Relaxed structures: Gd3Ag3Si2Ge

In Gd3Ag3Si2Ge, every Gd atom was replaced by La or Dy. Each began in the structure of Gd3Ag3Si2Ge, and the atoms and the lattice relaxed within its symmetry.

Gd3Ag3Si2Ge (P-62m), spin-polarized, relaxed in HSE06:
{"group": "P-62m", "cell": {"a": 7.142, "c": 4.251}, "sites": [["Ag", "3g", 0, 0.7456, 0.5], ["Gd", "3f", 0, 0.4172, 0], ["Ge", "1a", 0, 0, 0], ["Si", "2d", "1/3", "2/3", 0.5]]}

La3Ag3Si2Ge (P-62m), relaxed in r2SCAN:
{"group": "P-62m", "cell": {"a": 7.382, "c": 4.424}, "sites": [["Ag", "3g", 0, 0.7453, 0.5], ["Ge", "1a", 0, 0, 0], ["La", "3f", 0, 0.4128, 0], ["Si", "2d", "1/3", "2/3", 0.5]]}

La3Ag3Si2Ge (P-62m), relaxed in HSE06:
{"group": "P-62m", "cell": {"a": 7.391, "c": 4.413}, "sites": [["Ag", "3g", 0, 0.7467, 0.5], ["Ge", "1a", 0, 0, 0], ["La", "3f", 0, 0.414, 0], ["Si", "2d", "1/3", "2/3", 0.5]]}

La3Ag3Si2Ge (P-62m), held on the lattice of Gd3Ag3Si2Ge, relaxed in PBEsol:
{"group": "P-62m", "cell": {"a": 7.009, "c": 4.216}, "sites": [["Ag", "3g", 0, 0.751, 0.5], ["Ge", "1a", 0, 0, 0], ["La", "3f", 0, 0.4182, 0], ["Si", "2d", "1/3", "2/3", 0.5]]}

La3Ag3Si2Ge (P-62m), held on the lattice of Gd3Ag3Si2Ge, relaxed in r2SCAN:
{"group": "P-62m", "cell": {"a": 7.118, "c": 4.246}, "sites": [["Ag", "3g", 0, 0.7496, 0.5], ["Ge", "1a", 0, 0, 0], ["La", "3f", 0, 0.4161, 0], ["Si", "2d", "1/3", "2/3", 0.5]]}

La3Ag3Si2Ge (P-62m), held on the lattice of Gd3Ag3Si2Ge, relaxed in HSE06:
{"group": "P-62m", "cell": {"a": 7.142, "c": 4.25}, "sites": [["Ag", "3g", 0, 0.7498, 0.5], ["Ge", "1a", 0, 0, 0], ["La", "3f", 0, 0.4166, 0], ["Si", "2d", "1/3", "2/3", 0.5]]}
